FeRu (P4/nmm)

FeRu was modelled from Fe (Fm-3m) by making a 4 + 4 superlattice of Fe and Ru (001) planes.

We optimised the atoms and lattice with plane-wave PBEsol in VASP, keeping the symmetry. For comparison we relaxed it with the machine-learned potential MACE-MPA-0.

Computing times, on virtual CPUs of a shared Intel Xeon server
Method | k-points | One run
PBEsol (VASP) | 14×14×3 | 2.9 min on 4 CPUs
MACE-MPA-0 | n/a | under 1 s on 1 CPU
One run is the wall time to compute the 8-atom cell from scratch, at fixed geometry with those k-points, plus any analysis of its bands, orbitals and charges, which differs between methods.

The density of states is a broadened average over interpolated bands, and can be 20% or more from the value at the Fermi level itself. The spins were started parallel, and another order may lie lower.

The crystal is tetragonal (P4/nmm). Its primitive cell in extended XYZ format, in Å:
8
Lattice="-2.6975 0 0 0 -2.6975 0 0 0 13.3186" pbc="T T T"
Ru 0 0 13
Ru 0 0 3.415
Ru -1.349 -1.349 1.579
Ru -1.349 -1.349 5.313
Fe 0 0 6.964
Fe 0 0 9.885
Fe -1.349 -1.349 8.428
Fe -1.349 -1.349 11.349

At 0 K, MACE-MPA-0 finds no imaginary vibration in a supercell of 32 atoms. In PBEsol it is unstable against its elements.

Property | PBEsol | MACE-MPA-0
Formation energy (eV/atom) | 0.107 | 0.126
Spin moment per atom (μB) | 1.05 | n/a
Volume per atom (Å³) | 12.11 | 12.76
Bulk modulus (GPa) | n/a | 215
Density of states at E_F (states/eV per atom) | 1.06 | n/a

It has no band gap in PBEsol, and the states at the Fermi level are mainly Ru d and Fe d.

A sample of this composition has been made, with a cell that fits P63/mmc (Raub and Plate, 1960).